Relaxed structures: Fe13Co3

One point defect at a time was put into Fe13Co3: Fe vacancy (site 1 of 4); Fe-on-Co antisite (site 3 of 3). The perfect cell has 32 atoms. Its lattice was held, and the atoms relaxed.

A neutral Fe vacancy (site 1 of 4) in Fe13Co3 (P4/mmm), 32-atom cell, spin-polarized, relaxed in r2SCAN:
{"group": "I4/mmm", "cell": {"a": 8.054, "c": 11.392}, "sites": [["Co", "4c", 0, 0.5, 0], ["Co", "4d", 0, 0.5, 0.25], ["Co", "4e", 0, 0, 0.2523], ["Fe", "2b", 0, 0, 0.5], ["Fe", "8f", 0.25, 0.25, 0.25], ["Fe", "8h", 0.2451, 0.2451, 0.5], ["Fe", "16n", 0, 0.2411, 0.1209], ["Fe", "16n", 0, 0.254, 0.3727]]}

A neutral Fe vacancy (site 1 of 4) in Fe13Co3 (P4/mmm), 32-atom cell, spin-polarized, relaxed in PBEsol:
{"group": "I4/mmm", "cell": {"a": 7.921, "c": 11.191}, "sites": [["Co", "4c", 0, 0.5, 0], ["Co", "4d", 0, 0.5, 0.25], ["Co", "4e", 0, 0, 0.2512], ["Fe", "2b", 0, 0, 0.5], ["Fe", "8f", 0.25, 0.25, 0.25], ["Fe", "8h", 0.2489, 0.2489, 0.5], ["Fe", "16n", 0, 0.2431, 0.1218], ["Fe", "16n", 0, 0.2512, 0.3746]]}

A neutral Fe-on-Co antisite (site 3 of 3) in Fe13Co3 (P4/mmm), 32-atom cell, spin-polarized, relaxed in r2SCAN:
{"group": "I4/mmm", "cell": {"a": 8.054, "c": 11.392}, "sites": [["Co", "2b", 0, 0, 0.5], ["Co", "4c", 0, 0.5, 0], ["Co", "4e", 0, 0, 0.2498], ["Fe", "2a", 0, 0, 0], ["Fe", "4d", 0, 0.5, 0.25], ["Fe", "8f", 0.25, 0.25, 0.25], ["Fe", "8h", 0.2486, 0.2486, 0], ["Fe", "16n", 0, 0.2483, 0.3761], ["Fe", "16n", 0, 0.2504, 0.1252]]}

A neutral Fe-on-Co antisite (site 3 of 3) in Fe13Co3 (P4/mmm), 32-atom cell, spin-polarized, relaxed in PBEsol:
{"group": "I4/mmm", "cell": {"a": 7.921, "c": 11.191}, "sites": [["Co", "2a", 0, 0, 0], ["Co", "4c", 0, 0.5, 0], ["Co", "4e", 0, 0, 0.2498], ["Fe", "2b", 0, 0, 0.5], ["Fe", "4d", 0, 0.5, 0.25], ["Fe", "8f", 0.25, 0.25, 0.25], ["Fe", "8h", 0.2499, 0.2499, 0.5], ["Fe", "16n", 0, 0.2497, 0.1248], ["Fe", "16n", 0, 0.2501, 0.375]]}
